Relaxed structures: AgInS2

In AgInS2, one In atom in 10 was replaced by Ti, Ga or Hg. All runs used one cell of 40 atoms, in which the atoms and the lattice relaxed.

Ti substituting for In in AgInS2 (I-42d), 1 in 10, spin-polarized, relaxed in r2SCAN:
{"group": "I-4", "cell": {"a": 13.127, "c": 11.339}, "sites": [["Ag", "2a", 0, 0, 0], ["Ag", "2c", 0, 0.5, 0.25], ["Ag", "8g", 0.0966, 0.6978, 0.5047], ["Ag", "8g", 0.0983, 0.2035, 0.7465], ["In", "2b", 0, 0, 0.5], ["In", "8g", 0.0986, 0.2003, 0.2507], ["In", "8g", 0.1003, 0.7013, 0.9994], ["S", "8g", 0.0474, 0.8512, 0.3767], ["S", "8g", 0.0478, 0.3453, 0.1243], ["S", "8g", 0.0524, 0.3637, 0.6295], ["S", "8g", 0.0541, 0.8486, 0.8733], ["S", "8g", 0.2456, 0.252, 0.3744], ["Ti", "2d", 0, 0.5, 0.75]]}

Ti substituting for In in AgInS2 (I-42d), 1 in 10, spin-polarized, relaxed in PBEsol:
{"group": "I-4", "cell": {"a": 12.919, "c": 11.335}, "sites": [["Ag", "2a", 0, 0, 0], ["Ag", "2c", 0, 0.5, 0.25], ["Ag", "8g", 0.0961, 0.6971, 0.5063], ["Ag", "8g", 0.099, 0.202, 0.7473], ["In", "2b", 0, 0, 0.5], ["In", "8g", 0.0979, 0.201, 0.2504], ["In", "8g", 0.1003, 0.7013, 0.9987], ["S", "8g", 0.049, 0.3489, 0.1234], ["S", "8g", 0.0505, 0.8488, 0.3778], ["S", "8g", 0.0507, 0.3618, 0.633], ["S", "8g", 0.0513, 0.8504, 0.8728], ["S", "8g", 0.2479, 0.2506, 0.3743], ["Ti", "2d", 0, 0.5, 0.75]]}

Ga substituting for In in AgInS2 (I-42d), 1 in 10, relaxed in r2SCAN:
{"group": "I-4", "cell": {"a": 13.149, "c": 11.24}, "sites": [["Ag", "2a", 0, 0, 0], ["Ag", "2c", 0, 0.5, 0.25], ["Ag", "8g", 0.0964, 0.6991, 0.507], ["Ag", "8g", 0.1021, 0.2036, 0.7515], ["Ga", "2d", 0, 0.5, 0.75], ["In", "2b", 0, 0, 0.5], ["In", "8g", 0.0974, 0.6977, 0.9949], ["In", "8g", 0.0977, 0.2011, 0.2509], ["S", "8g", 0.0483, 0.8515, 0.3762], ["S", "8g", 0.049, 0.3464, 0.1231], ["S", "8g", 0.0498, 0.364, 0.6358], ["S", "8g", 0.0546, 0.8484, 0.8727], ["S", "8g", 0.2416, 0.2544, 0.3785]]}

Ga substituting for In in AgInS2 (I-42d), 1 in 10, relaxed in PBEsol:
{"group": "I-4", "cell": {"a": 12.934, "c": 11.259}, "sites": [["Ag", "2a", 0, 0, 0], ["Ag", "2c", 0, 0.5, 0.25], ["Ag", "8g", 0.0968, 0.6988, 0.5064], ["Ag", "8g", 0.1016, 0.2033, 0.7509], ["Ga", "2d", 0, 0.5, 0.75], ["In", "2b", 0, 0, 0.5], ["In", "8g", 0.0977, 0.2009, 0.2508], ["In", "8g", 0.0978, 0.6978, 0.9953], ["S", "8g", 0.0484, 0.361, 0.6354], ["S", "8g", 0.0501, 0.3492, 0.1233], ["S", "8g", 0.0511, 0.8499, 0.3765], ["S", "8g", 0.0517, 0.8499, 0.873], ["S", "8g", 0.2449, 0.2529, 0.3778]]}

Hg substituting for In in AgInS2 (I-42d), 1 in 10, relaxed in r2SCAN:
{"group": "I-4", "cell": {"a": 13.153, "c": 11.365}, "sites": [["Ag", "2a", 0, 0, 0], ["Ag", "2c", 0, 0.5, 0.25], ["Ag", "8g", 0.0988, 0.202, 0.7472], ["Ag", "8g", 0.0994, 0.7014, 0.4983], ["Hg", "2d", 0, 0.5, 0.75], ["In", "2b", 0, 0, 0.5], ["In", "8g", 0.1013, 0.6982, 0.0005], ["In", "8g", 0.1019, 0.1992, 0.2492], ["S", "8g", 0.0447, 0.8532, 0.3731], ["S", "8g", 0.0481, 0.3449, 0.1255], ["S", "8g", 0.0518, 0.3507, 0.6202], ["S", "8g", 0.0537, 0.8468, 0.8762], ["S", "8g", 0.2478, 0.2515, 0.3737]]}

Hg substituting for In in AgInS2 (I-42d), 1 in 10, relaxed in PBEsol:
{"group": "I-4", "cell": {"a": 12.944, "c": 11.366}, "sites": [["Ag", "2a", 0, 0, 0], ["Ag", "2c", 0, 0.5, 0.25], ["Ag", "8g", 0.0989, 0.2016, 0.7478], ["Ag", "8g", 0.0995, 0.7017, 0.4981], ["Hg", "2d", 0, 0.5, 0.75], ["In", "2b", 0, 0, 0.5], ["In", "8g", 0.1014, 0.6978, 0.0001], ["In", "8g", 0.1019, 0.1994, 0.2492], ["S", "8g", 0.0476, 0.8517, 0.3731], ["S", "8g", 0.0496, 0.348, 0.1253], ["S", "8g", 0.05, 0.3487, 0.6214], ["S", "8g", 0.051, 0.8482, 0.8762], ["S", "8g", 0.2495, 0.2499, 0.8741]]}
